Relaxed structures: Ga2O3

Films of Ga2O3 with (100) faces were cut to different thicknesses. Each has the bulk's composition, and bare surfaces. The in-plane lattice was held at the bulk's, and all atoms relaxed.

Ga2O3 (C2/m), relaxed in LDA (VASP):
{"group": "C2/m", "cell": {"a": 12.151, "b": 3.023, "c": 5.764, "beta": 103.76}, "sites": [["Ga", "4i", 0.0909, 0, 0.7952], ["Ga", "4i", 0.1588, 0.5, 0.3145], ["O", "4i", 0.0037, 0.5, 0.7444], ["O", "4i", 0.1659, 0, 0.1096], ["O", "4i", 0.173, 0, 0.5618]]}

The (100) surface of Ga2O3 (C2/m), 5.9 Å film, relaxed in LDA (VASP):
10
Lattice="3.023 0 0 0 5.7642 0 0 0 17.0849" pbc="T T F"
O 1.512 1.657 6.517
O 1.512 4.114 6.517
Ga 0 2.885 6.819
Ga 1.512 0.003 7.33
O 0 0.004 8.372
O 0 2.886 8.713
Ga 1.512 2.886 9.755
Ga 0 0.004 10.266
O 1.512 1.233 10.568
O 1.512 4.54 10.568

The (100) surface of Ga2O3 (C2/m), 11.8 Å film, relaxed in LDA (VASP):
20
Lattice="3.023 0 0 0 5.7642 0 0 0 22.9865" pbc="T T F"
O 1.512 1.639 6.538
O 1.512 4.119 6.524
Ga 0 2.881 6.793
Ga 1.512 5.757 7.391
O 0 5.749 8.446
O 0 2.899 8.676
Ga 1.512 2.868 9.694
Ga 0 0.059 10.381
O 1.512 1.262 10.542
O 1.512 4.482 10.584
O 0 3.073 12.444
O 0 5.617 12.403
Ga 1.512 4.275 12.606
Ga 0 1.467 13.293
O 1.512 1.436 14.311
O 1.512 4.35 14.54
Ga 0 4.341 15.596
Ga 1.512 1.454 16.194
O 0 2.696 16.448
O 0 0.215 16.463

The (100) surface of Ga2O3 (C2/m), 17.7 Å film, relaxed in LDA (VASP):
30
Lattice="3.023 0 0 0 5.7642 0 0 0 28.8882" pbc="T T F"
O 1.512 1.641 6.535
O 1.512 4.124 6.517
Ga 0 2.885 6.783
Ga 1.512 5.76 7.391
O 0 5.748 8.447
O 0 2.905 8.666
Ga 1.512 2.869 9.681
Ga 0 0.072 10.387
O 1.512 1.264 10.526
O 1.512 4.477 10.585
O 0 5.623 12.405
O 0 3.048 12.469
Ga 1.512 4.261 12.581
Ga 0 1.451 13.355
O 1.512 1.414 14.388
O 1.512 4.366 14.5
Ga 0 4.328 15.533
Ga 1.512 1.519 16.307
O 0 2.731 16.419
O 0 0.156 16.483
O 1.512 1.302 18.303
O 1.512 4.516 18.362
Ga 0 5.707 18.501
Ga 1.512 2.91 19.208
O 0 2.874 20.222
O 0 0.031 20.441
Ga 1.512 0.019 21.497
Ga 0 2.894 22.105
O 1.512 1.656 22.371
O 1.512 4.138 22.353
